Relaxed structures: SrPd3Au2

In SrPd3Au2, a fraction x of the Sr atoms was replaced by La. Every composition used one cell of 12 atoms with 2 of these sites, and the atoms and the lattice relaxed.

SrPd3Au2 (Cmmm), relaxed in r2SCAN (our DFT code):
{"group": "Cmmm", "cell": {"a": 5.519, "b": 9.562, "c": 4.471}, "sites": [["Au", "4i", 0, 0.3334, 0], ["Pd", "2c", 0, 0.5, 0.5], ["Pd", "4f", 0.25, 0.25, 0.5], ["Sr", "2a", 0, 0, 0]]}

SrPd3Au2 (Cmmm), relaxed in PBEsol (our DFT code):
{"group": "Cmmm", "cell": {"a": 5.457, "b": 9.451, "c": 4.445}, "sites": [["Au", "4i", 0, 0.3334, 0], ["Pd", "2c", 0, 0.5, 0.5], ["Pd", "4f", 0.25, 0.25, 0.5], ["Sr", "2a", 0, 0, 0]]}

SrPd3Au2 (Cmmm), relaxed in r2SCAN+SOC (our DFT code):
{"group": "Cmmm", "cell": {"a": 5.514, "b": 9.551, "c": 4.462}, "sites": [["Au", "4i", 0, 0.3335, 0], ["Pd", "2c", 0, 0.5, 0.5], ["Pd", "4f", 0.25, 0.25, 0.5], ["Sr", "2a", 0, 0, 0]]}

SrPd3Au2 (started in Cmmm), relaxed in OFR2 (VASP):
{"group": "P6/mmm", "cell": {"a": 5.475, "c": 4.444}, "sites": [["Au", "2c", "1/3", "2/3", 0], ["Pd", "3g", 0, 0.5, 0.5], ["Sr", "1a", 0, 0, 0]]}

SrPd3Au2 (Cmmm), relaxed in HSE06 (our DFT code):
{"group": "Cmmm", "cell": {"a": 5.549, "b": 9.607, "c": 4.471}, "sites": [["Au", "4i", 0, 0.3334, 0], ["Pd", "2c", 0, 0.5, 0.5], ["Pd", "4f", 0.25, 0.25, 0.5], ["Sr", "2a", 0, 0, 0]]}

SrPd3Au2 (Cmmm), relaxed in AM05 (SIESTA):
{"group": "Cmmm", "cell": {"a": 5.456, "b": 9.453, "c": 4.45}, "sites": [["Au", "4i", 0, 0.3334, 0], ["Pd", "2c", 0, 0.5, 0.5], ["Pd", "4f", 0.25, 0.25, 0.5], ["Sr", "2a", 0, 0, 0]]}

SrLaPd6Au4 (Immm), relaxed in r2SCAN+SOC (our DFT code):
{"group": "Immm", "cell": {"a": 5.508, "b": 8.908, "c": 9.537}, "sites": [["Au", "4i", 0, 0, 0.3321], ["Au", "4j", 0, 0.5, 0.3339], ["La", "2a", 0, 0, 0], ["Pd", "4h", 0, 0.2502, 0.5], ["Pd", "8k", 0.25, 0.25, 0.25], ["Sr", "2d", 0, 0.5, 0]]}

SrLaPd6Au4 (Immm), relaxed in OFR2 (VASP):
{"group": "Immm", "cell": {"a": 5.465, "b": 8.879, "c": 9.461}, "sites": [["Au", "4i", 0, 0, 0.3319], ["Au", "4j", 0, 0.5, 0.3342], ["La", "2a", 0, 0, 0], ["Pd", "4h", 0, 0.2501, 0.5], ["Pd", "8k", 0.25, 0.25, 0.25], ["Sr", "2d", 0, 0.5, 0]]}

SrLaPd6Au4 (Immm), relaxed in HSE06 (our DFT code):
{"group": "Immm", "cell": {"a": 5.533, "b": 8.915, "c": 9.587}, "sites": [["Au", "4i", 0, 0, 0.3319], ["Au", "4j", 0, 0.5, 0.334], ["La", "2a", 0, 0, 0], ["Pd", "4h", 0, 0.2506, 0.5], ["Pd", "8k", 0.25, 0.25, 0.25], ["Sr", "2d", 0, 0.5, 0]]}

SrLaPd6Au4 (Immm), relaxed in AM05 (SIESTA):
{"group": "Immm", "cell": {"a": 5.446, "b": 8.879, "c": 9.421}, "sites": [["Au", "4i", 0, 0, 0.3322], ["Au", "4j", 0, 0.5, 0.334], ["La", "2a", 0, 0, 0], ["Pd", "4h", 0, 0.2502, 0.5], ["Pd", "8k", 0.25, 0.25, 0.25], ["Sr", "2d", 0, 0.5, 0]]}

LaPd3Au2 (P6/mmm), relaxed in r2SCAN+SOC (our DFT code):
{"group": "P6/mmm", "cell": {"a": 5.493, "c": 4.456}, "sites": [["Au", "2c", "1/3", "2/3", 0], ["La", "1a", 0, 0, 0], ["Pd", "3g", 0, 0.5, 0.5]]}

LaPd3Au2 (started in P6/mmm), relaxed in OFR2 (VASP):
{"group": "Cmmm", "cell": {"a": 5.448, "b": 9.437, "c": 4.441}, "sites": [["Au", "4i", 0, 0.3333, 0], ["La", "2a", 0, 0, 0], ["Pd", "2c", 0, 0.5, 0.5], ["Pd", "4f", 0.25, 0.25, 0.5]]}

LaPd3Au2 (started in P6/mmm), relaxed in AM05 (SIESTA):
{"group": "Cmmm", "cell": {"a": 5.426, "b": 9.395, "c": 4.44}, "sites": [["Au", "4i", 0, 0.3333, 0], ["La", "2a", 0, 0, 0], ["Pd", "2c", 0, 0.5, 0.5], ["Pd", "4f", 0.25, 0.25, 0.5]]}
